Relaxed structures: LaAlO3

Superlattices of LaAlO3 and LaFeO3 were built with (111) interfaces. Each has n planes of Al and then n of Fe, and n was varied. Each stands free: its atoms and lattice relaxed, so the two kinds of layer share one in-plane lattice. The two pure crystals are given unstrained, in the same structure.

LaAlO3 (Pm-3m), unstable to distortion according to a learned potential, relaxed in PBEsol (VASP):
{"group": "Pm-3m", "cell": {"a": 3.771}, "sites": [["Al", "1b", 0.5, 0.5, 0.5], ["La", "1a", 0, 0, 0], ["O", "3c", 0, 0.5, 0.5]]}

La2AlFeO6 (Fm-3m), 1 + 1 superlattice, spin-polarized, unstable to distortion according to a learned potential, relaxed in PBEsol (VASP) (doubtful: the run may have ended in a false, metastable or unconverged electronic or spin state):
{"group": "Fm-3m", "cell": {"a": 7.622}, "sites": [["Al", "4a", 0, 0, 0], ["Fe", "4b", 0, 0, 0.5], ["La", "8c", 0.25, 0.25, 0.25], ["O", "24e", 0, 0, 0.2454]]}

La2AlFeO6 (Fm-3m), 1 + 1 superlattice, spin-polarized, unstable to distortion according to a learned potential, relaxed in LDA (Quantum ESPRESSO) (doubtful):
{"group": "Fm-3m", "cell": {"a": 7.478}, "sites": [["Al", "4a", 0, 0, 0], ["Fe", "4b", 0, 0, 0.5], ["La", "8c", 0.25, 0.25, 0.25], ["O", "24e", 0, 0, 0.2489]]}

LaFeO3 (Pm-3m), spin-polarized, unstable to distortion according to a learned potential, relaxed in PBEsol (VASP):
{"group": "Pm-3m", "cell": {"a": 3.808}, "sites": [["Fe", "1b", 0.5, 0.5, 0.5], ["La", "1a", 0, 0, 0], ["O", "3c", 0, 0.5, 0.5]]}
